Relaxed structures: NbWSi4

One point defect at a time was put into NbWSi4: Si vacancy (next to 2 Nb, 5 Si and 3 W); W-on-Nb antisite. The perfect cell has 36 atoms. Its lattice was held, and the atoms relaxed.

A neutral Si vacancy (next to 2 Nb, 5 Si and 3 W) in NbWSi4 (C2/m), 36-atom cell, relaxed in PBE (VASP):
35
Lattice="4.8844 4.895 4.0187 -4.8844 4.895 4.0187 0 -3.2434 8.0369" pbc="T T T"
Si 0 -0.022 2.67
Si 0 3.314 2.778
Nb -1.655 1.613 4.002
Nb 1.655 1.613 4.002
Si 0 6.424 5.318
Si 0 0.047 5.361
Si -3.199 3.285 5.351
Si 3.199 3.285 5.351
Si -3.256 6.5 5.366
Si 3.256 6.5 5.366
Si -1.562 1.74 6.693
Si 1.562 1.74 6.693
Si -1.571 4.79 6.654
Si 1.571 4.79 6.654
W -3.272 3.282 8.046
W 3.272 3.282 8.046
Nb 0 6.522 8.035
W 0 9.786 8.039
Nb 0 0.002 8.063
W 0 3.279 8.114
Si -1.627 1.661 9.389
Si 1.627 1.661 9.389
Si -1.637 4.88 9.374
Si 1.637 4.88 9.374
Si -3.26 0.038 10.716
Si 3.26 0.038 10.716
Si 0 3.247 10.711
Si -3.257 3.263 10.721
Si 3.257 3.263 10.721
Si 0 6.587 10.718
W -1.678 1.687 12.023
W 1.678 1.687 12.023
Nb -1.632 4.922 12.051
Nb 1.632 4.922 12.051
Si 0 6.56 13.397
